Relaxed structures: K3Ir2O6

In K3Ir2O6, one K atom in 12 was replaced by Na or Rb. All runs used one cell of 44 atoms, in which the atoms and the lattice relaxed.

Na substituting for K in K3Ir2O6 (R-3), 1 in 12, relaxed in r2SCAN:
44
Lattice="5.4366 3.1416 -7.1298 -5.308 3.1534 -7.0243 -0.0745 6.1591 7.0159" pbc="T T T"
Ir 0.054 6.24 -11.619
O -1.386 6.081 -10.255
O 0.636 7.587 -10.268
O 0.922 5.093 -10.238
Ir 0.046 6.275 -8.878
O -0.52 4.951 -7.5
O 1.48 6.449 -7.502
O -0.827 7.445 -7.493
K 1.913 3.732 -6.954
K -3.053 5.935 -6.893
K 1.305 9.138 -6.915
Ir 0.05 6.268 -6.123
O 4.414 4.297 -5.874
O -0.613 10.957 -5.915
O -3.834 3.351 -5.74
O 1.028 5.072 -4.841
O -1.441 6.003 -4.806
O 0.602 7.673 -4.821
K -1.265 9.522 -3.813
K -2.245 3.448 -3.666
K 3.567 5.662 -3.748
Ir 0.076 6.24 -3.53
K 1.279 2.883 -3.39
K -3.482 6.775 -3.352
K 2.27 9.013 -3.435
O -0.478 4.782 -2.273
O -0.915 7.435 -2.269
O 1.622 6.491 -2.241
O 3.835 8.98 -1.405
O 0.529 1.41 -1.257
O -4.415 8.104 -1.28
Ir 0.071 6.234 -1.008
Na 3.034 6.606 -0.297
K -1.85 8.756 -0.195
K -1.252 3.365 -0.149
Ir 5.323 9.257 -0.114
O 0.961 5.078 0.348
O -1.399 6.037 0.318
O 0.622 7.566 0.372
Ir 0.016 6.203 1.713
O -0.581 4.841 3.043
O 1.401 6.36 3.134
O -0.913 7.323 3.087
Ir -0.064 6.146 4.458

Na substituting for K in K3Ir2O6 (R-3), 1 in 12, relaxed in PBEsol:
44
Lattice="5.404 3.1243 -7.114 -5.2899 3.132 -7.021 -0.0637 6.1383 7.014" pbc="T T T"
Ir 0.047 6.208 -11.593
O 0.915 5.061 -10.22
O -1.393 6.049 -10.236
O 0.628 7.553 -10.248
Ir 0.041 6.24 -8.861
O -0.525 4.915 -7.484
O 1.475 6.414 -7.487
O -0.831 7.409 -7.478
K 1.9 3.711 -6.929
K -3.038 5.899 -6.882
K 1.286 9.088 -6.903
Ir 0.046 6.235 -6.116
O 4.392 4.28 -5.858
O -0.602 10.912 -5.893
O -3.818 3.333 -5.739
O 1.02 5.04 -4.834
O -1.446 5.973 -4.804
O 0.596 7.642 -4.816
K -1.252 9.487 -3.801
K -2.24 3.432 -3.675
K 3.547 5.631 -3.741
Ir 0.068 6.209 -3.531
K 1.267 2.866 -3.377
K 2.265 8.966 -3.416
K -3.471 6.75 -3.344
O -0.484 4.763 -2.269
O -0.914 7.396 -2.263
O 1.601 6.454 -2.241
O 3.82 8.951 -1.39
O 0.53 1.41 -1.259
O -4.388 8.068 -1.279
Ir 0.064 6.203 -0.991
Na 3.023 6.559 -0.282
K -1.245 3.353 -0.158
K -1.837 8.709 -0.199
Ir 5.307 9.225 -0.103
O -1.405 6.009 0.33
O 0.956 5.046 0.356
O 0.623 7.535 0.376
Ir 0.018 6.176 1.716
O -0.576 4.818 3.051
O 1.409 6.337 3.129
O -0.905 7.3 3.088
Ir -0.053 6.127 4.452

Rb substituting for K in K3Ir2O6 (R-3), 1 in 12, relaxed in r2SCAN:
44
Lattice="5.4014 3.1143 -7.0304 -5.4584 3.1111 -7.0765 0.0313 6.2913 7.0831" pbc="T T T"
Ir -0.017 6.252 -11.545
O 0.866 5.084 -10.19
O -1.459 6.054 -10.18
O 0.537 7.583 -10.167
Ir -0.014 6.225 -8.805
O -0.577 4.88 -7.431
O 1.427 6.412 -7.428
O -0.896 7.369 -7.437
Ir -5.435 3.138 -7.074
K 1.832 3.681 -6.867
K -3.175 5.91 -6.893
K 1.26 9.123 -6.891
Ir -0.02 6.229 -6.066
O -3.907 3.397 -5.806
O 4.447 4.329 -5.744
O -0.501 11.099 -5.731
O 0.962 5.049 -4.78
O -1.557 5.986 -4.802
O 0.511 7.695 -4.798
K -2.283 3.462 -3.711
K 3.548 5.678 -3.665
K -1.286 9.651 -3.651
Ir -0.036 6.251 -3.525
K 1.283 2.884 -3.353
K -3.588 6.848 -3.369
K 2.275 9.053 -3.336
O 1.473 6.509 -2.253
O -1.02 7.443 -2.253
O -0.574 4.811 -2.246
O 0.553 1.465 -1.281
O -4.439 8.223 -1.267
O 3.917 9.198 -1.209
Ir -0.044 6.256 -0.961
K -1.294 3.361 -0.173
K -1.871 8.82 -0.157
Rb 3.173 6.598 -0.103
O 0.829 5.1 0.413
O -1.472 6.082 0.425
O 0.521 7.6 0.4
Ir -0.018 6.271 1.791
O 1.452 6.463 3.14
O -0.561 4.946 3.191
O -0.865 7.447 3.167
Ir 0.028 6.301 4.533

Rb substituting for K in K3Ir2O6 (R-3), 1 in 12, relaxed in PBEsol:
44
Lattice="5.373 3.099 -7.0215 -5.429 3.0968 -7.0665 0.03 6.2544 7.0705" pbc="T T T"
Ir -0.018 6.22 -11.521
O 0.865 5.051 -10.175
O -1.462 6.022 -10.165
O 0.538 7.554 -10.153
Ir -0.015 6.195 -8.796
O -0.578 4.851 -7.425
O 1.427 6.381 -7.423
O -0.897 7.342 -7.431
Ir -5.407 3.121 -7.062
K 1.821 3.674 -6.857
K -3.151 5.874 -6.879
K 1.251 9.072 -6.877
Ir -0.021 6.199 -6.069
O -3.886 3.379 -5.795
O 4.421 4.306 -5.735
O -0.505 11.036 -5.725
O 0.956 5.023 -4.777
O -1.548 5.956 -4.796
O 0.509 7.654 -4.792
K -2.279 3.449 -3.708
K 3.531 5.64 -3.666
K -1.274 9.601 -3.656
Ir -0.036 6.218 -3.519
K -3.569 6.818 -3.362
K 1.269 2.865 -3.344
K 2.27 9.002 -3.33
O -0.571 4.784 -2.241
O 1.469 6.475 -2.248
O -1.015 7.404 -2.247
O 0.55 1.455 -1.28
O -4.418 8.177 -1.27
O 3.894 9.143 -1.212
Ir -0.041 6.223 -0.952
K -1.279 3.346 -0.177
K -1.861 8.766 -0.162
Rb 3.148 6.569 -0.114
O 0.833 5.065 0.411
O -1.471 6.048 0.423
O 0.524 7.569 0.4
Ir -0.016 6.237 1.784
O 1.452 6.427 3.132
O -0.562 4.91 3.177
O -0.867 7.412 3.157
Ir 0.025 6.264 4.514
